Mg2Mo4Ni5Rh (I4/mmm)

Mg2Mo4Ni5Rh was derived from MgMo2Rh3 (P4/mmm) by replacing 83.3% of the Rh by Ni in an ordered pattern.

Structure relaxed by r2SCAN in the program VASP. Relaxed separately: the machine-learned potential MACE-MPA-0.

Computing times, on virtual CPUs of a shared Intel Xeon server
Method | k-points | One run
r2SCAN (VASP) | 8×8×8 | 3.3 min on 8 CPUs
MACE-MPA-0 | n/a | under 1 s on 1 CPU
One run is the wall time to compute the 12-atom cell from scratch, at fixed geometry with those k-points, plus any analysis of its bands, orbitals and charges, which differs between methods.

The properties listed below are for a state with no moment on Ni. The density of states is a broadened average over interpolated bands, and can be 20% or more from the value at the Fermi level itself.

The crystal is tetragonal (I4/mmm). Its primitive cell in extended XYZ format, in Å:
12
Lattice="-2.6856 2.6856 0 -2.6856 -2.6856 0 2.6856 0 11.1363" pbc="T T T"
Mg 0 0 0
Mg -2.686 0 0
Mo 0 0 3.627
Mo -2.686 0 3.627
Mo 0 0 7.509
Mo -2.686 0 7.509
Ni -1.343 -1.343 5.568
Ni -1.343 -1.343 1.866
Ni -1.343 1.343 1.872
Ni -1.343 -1.343 9.271
Ni -1.343 1.343 9.264
Rh -1.343 1.343 5.568

Method | Formation energy (eV/atom) | Volume per atom (Å³) | Bulk modulus (GPa) | Density of states within 0.4 eV of E_F (states/eV per atom)
r2SCAN | −0.030 | 13.39 | n/a | 0.73
MACE-MPA-0 | −0.054 | 13.54 | 155 | n/a

It has no band gap in r2SCAN, and the states at the Fermi level are mainly Ni d and Mo d.

At 0 K, MACE-MPA-0 finds no imaginary vibration in a supercell of 48 atoms. Its r2SCAN energy of mixing from MgMo2Rh3 and MgMo2Ni3 in the P4/mmm structure is +9 meV/atom.